Relaxed structures: Sc3FeSi3

In Sc3FeSi3, one Fe atom in 6 was replaced by Co or Ni. All runs used one cell of 42 atoms, in which the atoms and the lattice relaxed.

Sc3FeSi3 (C2/m), relaxed in r2SCAN+rVV10:
{"group": "C2/m", "cell": {"a": 9.834, "b": 3.953, "c": 12.755, "beta": 110.83}, "sites": [["Fe", "4i", 0.247, 0.5, 0.4146], ["Sc", "4i", 0.0244, 0, 0.3797], ["Sc", "4i", 0.0997, 0, 0.9193], ["Sc", "4i", 0.2461, 0, 0.2287], ["Si", "4i", 0.0499, 0.5, 0.2417], ["Si", "4i", 0.118, 0.5, 0.0754], ["Si", "4i", 0.1385, 0.5, 0.545]]}

Co substituting for Fe in Sc3FeSi3 (C2/m), 1 in 6, relaxed in r2SCAN:
42
Lattice="4.9288 -5.9433 -0.0019 -4.9288 -5.9433 0.0019 4.5346 0 -11.9339" pbc="T T T"
Si 5.357 -9.906 -11.035
Sc 3.189 -7.924 -10.974
Si 5.359 -5.943 -11.036
Sc 8.117 -5.943 -10.974
Sc 3.189 -3.963 -10.974
Si 5.357 -1.981 -11.035
Sc 5.92 -7.924 -9.21
Sc 0.992 -5.943 -9.207
Sc 5.92 -3.963 -9.21
Si 3.928 -5.943 -9.053
Si 3.931 -9.907 -9.048
Si 3.931 -1.98 -9.048
Sc 3.059 -7.922 -7.402
Sc -1.875 -5.943 -7.401
Sc 3.059 -3.965 -7.402
Fe 0.161 -7.921 -6.975
Fe 5.082 -5.943 -6.982
Fe 0.161 -3.966 -6.975
Si 1.103 -9.907 -6.502
Si 1.107 -5.943 -6.505
Si 1.103 -1.98 -6.502
Si 3.422 -9.903 -5.435
Si 3.426 -5.943 -5.419
Si 3.422 -1.984 -5.435
Co -0.557 -5.943 -4.953
Fe 4.37 -7.932 -4.949
Fe 4.37 -3.955 -4.949
Sc 1.497 -7.932 -4.529
Sc 6.385 -5.943 -4.533
Sc 1.497 -3.954 -4.529
Si 0.607 -9.905 -2.885
Si 0.617 -5.943 -2.884
Si 0.607 -1.982 -2.885
Sc -1.386 -7.925 -2.725
Sc 3.54 -5.943 -2.724
Sc -1.386 -3.962 -2.725
Sc 1.346 -7.924 -0.966
Sc -3.581 -5.943 -0.965
Sc 1.346 -3.963 -0.966
Si -0.822 -9.906 -0.9
Si -0.825 -5.943 -0.903
Si -0.822 -1.981 -0.9

Co substituting for Fe in Sc3FeSi3 (C2/m), 1 in 6, relaxed in PBEsol:
42
Lattice="4.8964 -5.8947 0.0035 -4.8964 -5.8947 -0.0035 4.4917 0 -11.8472" pbc="T T T"
Si 5.315 -9.825 -10.959
Si 5.316 -5.895 -10.96
Si 5.315 -1.965 -10.959
Sc 3.156 -7.859 -10.896
Sc 8.052 -5.895 -10.89
Sc 3.156 -3.93 -10.896
Sc 5.87 -7.859 -9.139
Sc 0.975 -5.895 -9.141
Sc 5.87 -3.931 -9.139
Si 3.887 -9.826 -8.984
Si 3.884 -5.895 -8.989
Si 3.887 -1.963 -8.984
Sc 3.019 -7.858 -7.356
Sc -1.881 -5.895 -7.359
Sc 3.019 -3.932 -7.356
Fe 0.152 -7.857 -6.937
Fe 5.039 -5.895 -6.935
Fe 0.152 -3.932 -6.937
Si 1.099 -9.827 -6.459
Si 1.102 -5.895 -6.46
Si 1.099 -1.963 -6.459
Si 3.387 -9.824 -5.391
Si 3.389 -5.895 -5.376
Si 3.387 -1.966 -5.391
Fe 4.34 -7.867 -4.904
Co -0.554 -5.895 -4.91
Fe 4.34 -3.923 -4.904
Sc 1.492 -7.867 -4.489
Sc 6.353 -5.895 -4.485
Sc 1.492 -3.922 -4.489
Si 0.606 -9.824 -2.862
Si 0.616 -5.895 -2.863
Si 0.606 -1.965 -2.862
Sc -1.381 -7.863 -2.708
Sc 3.513 -5.895 -2.702
Sc -1.381 -3.927 -2.708
Sc 1.335 -7.859 -0.958
Sc -3.56 -5.895 -0.962
Sc 1.335 -3.93 -0.958
Si -0.824 -9.825 -0.89
Si -0.827 -5.895 -0.895
Si -0.824 -1.964 -0.89

Co substituting for Fe in Sc3FeSi3 (C2/m), 1 in 6, relaxed in r2SCAN+rVV10:
42
Lattice="4.9171 -5.9306 -0.0014 -4.9171 -5.9306 0.0014 4.5227 0 -11.9086" pbc="T T T"
Si 5.345 -9.884 -11.013
Sc 3.18 -7.907 -10.95
Si 5.347 -5.931 -11.013
Sc 3.18 -3.955 -10.95
Si 5.345 -1.977 -11.013
Sc 8.096 -5.931 -10.95
Sc 5.908 -7.907 -9.191
Sc 0.992 -5.931 -9.188
Sc 5.908 -3.954 -9.191
Si 3.92 -9.886 -9.029
Si 3.918 -5.931 -9.034
Si 3.92 -1.975 -9.029
Sc 3.049 -7.905 -7.388
Sc -1.874 -5.931 -7.387
Sc 3.049 -3.956 -7.388
Fe 0.161 -7.904 -6.961
Fe 5.07 -5.931 -6.966
Fe 0.161 -3.958 -6.961
Si 1.101 -9.886 -6.488
Si 1.106 -5.931 -6.491
Si 1.101 -1.975 -6.488
Si 3.412 -9.882 -5.423
Si 3.416 -5.931 -5.407
Si 3.412 -1.979 -5.423
Fe 4.359 -7.915 -4.939
Co -0.556 -5.931 -4.942
Fe 4.359 -3.946 -4.939
Sc 1.495 -7.915 -4.518
Sc 6.373 -5.931 -4.521
Sc 1.495 -3.946 -4.518
Si 0.606 -9.884 -2.879
Si 0.616 -5.931 -2.878
Si 0.606 -1.978 -2.879
Sc -1.386 -7.908 -2.719
Sc 3.528 -5.931 -2.717
Sc -1.386 -3.954 -2.719
Sc 1.343 -7.907 -0.965
Sc -3.573 -5.931 -0.964
Sc 1.343 -3.954 -0.965
Si -0.822 -9.884 -0.898
Si -0.825 -5.931 -0.901
Si -0.822 -1.977 -0.898

Ni substituting for Fe in Sc3FeSi3 (C2/m), 1 in 6, relaxed in r2SCAN:
42
Lattice="4.9317 -5.9456 0.0001 -4.9317 -5.9456 -0.0001 4.5323 0 -11.9327" pbc="T T T"
Si 5.356 -9.91 -11.034
Sc 3.188 -7.925 -10.978
Si 5.361 -5.946 -11.034
Sc 8.118 -5.946 -10.971
Sc 3.188 -3.966 -10.978
Si 5.356 -1.981 -11.034
Sc 5.918 -7.927 -9.214
Sc 0.987 -5.946 -9.213
Sc 5.918 -3.964 -9.214
Si 3.926 -5.946 -9.057
Si 3.929 -9.912 -9.047
Si 3.929 -1.98 -9.047
Sc 3.064 -7.92 -7.404
Sc -1.877 -5.946 -7.402
Sc 3.064 -3.971 -7.404
Fe 0.156 -7.923 -6.973
Fe 5.071 -5.946 -6.977
Fe 0.156 -3.969 -6.973
Si 1.101 -9.913 -6.506
Si 1.114 -5.946 -6.52
Si 1.101 -1.978 -6.506
Si 3.403 -9.891 -5.443
Si 3.42 -5.946 -5.406
Si 3.403 -2 -5.443
Fe 4.373 -7.939 -4.949
Ni -0.561 -5.946 -4.931
Fe 4.373 -3.953 -4.949
Sc 1.506 -7.942 -4.528
Sc 6.362 -5.946 -4.531
Sc 1.506 -3.949 -4.528
Si 0.61 -9.908 -2.884
Si 0.644 -5.946 -2.86
Si 0.61 -1.983 -2.884
Sc -1.387 -7.933 -2.718
Sc 3.542 -5.946 -2.718
Sc -1.387 -3.958 -2.718
Sc 1.347 -7.929 -0.965
Sc -3.583 -5.946 -0.972
Sc 1.347 -3.962 -0.965
Si -0.823 -9.911 -0.901
Si -0.83 -5.946 -0.905
Si -0.823 -1.98 -0.901

Ni substituting for Fe in Sc3FeSi3 (C2/m), 1 in 6, relaxed in PBEsol:
42
Lattice="4.8993 -5.8959 0.0048 -4.8993 -5.8959 -0.0048 4.4914 0 -11.8477" pbc="T T T"
Si 5.316 -9.827 -10.959
Si 5.317 -5.896 -10.96
Si 5.316 -1.964 -10.959
Sc 3.156 -7.86 -10.9
Sc 8.054 -5.896 -10.891
Sc 3.156 -3.932 -10.9
Sc 5.869 -7.86 -9.144
Sc 0.971 -5.896 -9.146
Sc 5.869 -3.932 -9.144
Si 3.886 -9.829 -8.985
Si 3.882 -5.896 -8.993
Si 3.886 -1.963 -8.985
Sc 3.025 -7.856 -7.359
Sc -1.882 -5.896 -7.36
Sc 3.025 -3.935 -7.359
Fe 0.148 -7.858 -6.935
Fe 5.027 -5.896 -6.932
Fe 0.148 -3.934 -6.935
Si 1.1 -9.831 -6.466
Si 1.11 -5.896 -6.475
Si 1.1 -1.961 -6.466
Si 3.371 -9.812 -5.4
Si 3.383 -5.896 -5.362
Si 3.371 -1.98 -5.4
Fe 4.345 -7.873 -4.905
Ni -0.557 -5.896 -4.886
Fe 4.345 -3.919 -4.905
Sc 1.5 -7.875 -4.489
Sc 6.333 -5.896 -4.485
Sc 1.5 -3.917 -4.489
Si 0.61 -9.826 -2.862
Si 0.61 -1.966 -2.862
Si 0.646 -5.896 -2.839
Sc -1.381 -7.87 -2.703
Sc 3.516 -5.896 -2.697
Sc -1.381 -3.922 -2.703
Sc 1.336 -7.863 -0.956
Sc -3.561 -5.896 -0.969
Sc 1.336 -3.928 -0.956
Si -0.824 -9.829 -0.89
Si -0.831 -5.896 -0.897
Si -0.824 -1.963 -0.89

Ni substituting for Fe in Sc3FeSi3 (C2/m), 1 in 6, relaxed in r2SCAN+rVV10:
42
Lattice="4.9201 -5.9326 0.0005 -4.9201 -5.9326 -0.0005 4.5208 0 -11.9076" pbc="T T T"
Si 5.344 -9.888 -11.011
Sc 3.179 -7.908 -10.954
Si 5.349 -5.933 -11.011
Sc 3.179 -3.957 -10.954
Si 5.344 -1.977 -11.011
Sc 8.098 -5.933 -10.948
Sc 5.906 -7.91 -9.194
Sc 0.987 -5.933 -9.194
Sc 5.906 -3.956 -9.194
Si 3.918 -9.89 -9.028
Si 3.915 -5.933 -9.038
Si 3.918 -1.975 -9.028
Sc 3.054 -7.903 -7.39
Sc -1.876 -5.933 -7.389
Sc 3.054 -3.962 -7.39
Fe 0.156 -7.905 -6.958
Fe 5.058 -5.933 -6.962
Fe 0.156 -3.96 -6.958
Si 1.1 -9.892 -6.493
Si 1.113 -5.933 -6.506
Si 1.1 -1.974 -6.493
Si 3.393 -9.87 -5.431
Si 3.41 -5.933 -5.394
Si 3.393 -1.995 -5.431
Fe 4.362 -7.921 -4.939
Ni -0.56 -5.933 -4.92
Fe 4.362 -3.944 -4.939
Sc 1.504 -7.925 -4.517
Sc 6.35 -5.933 -4.519
Sc 1.504 -3.941 -4.517
Si 0.609 -9.887 -2.878
Si 0.643 -5.933 -2.855
Si 0.609 -1.979 -2.878
Sc -1.387 -7.915 -2.713
Sc 3.531 -5.933 -2.711
Sc -1.387 -3.95 -2.713
Sc 1.344 -7.912 -0.963
Sc -3.574 -5.933 -0.971
Sc 1.344 -3.954 -0.963
Si -0.822 -9.889 -0.899
Si -0.829 -5.933 -0.903
Si -0.822 -1.976 -0.899
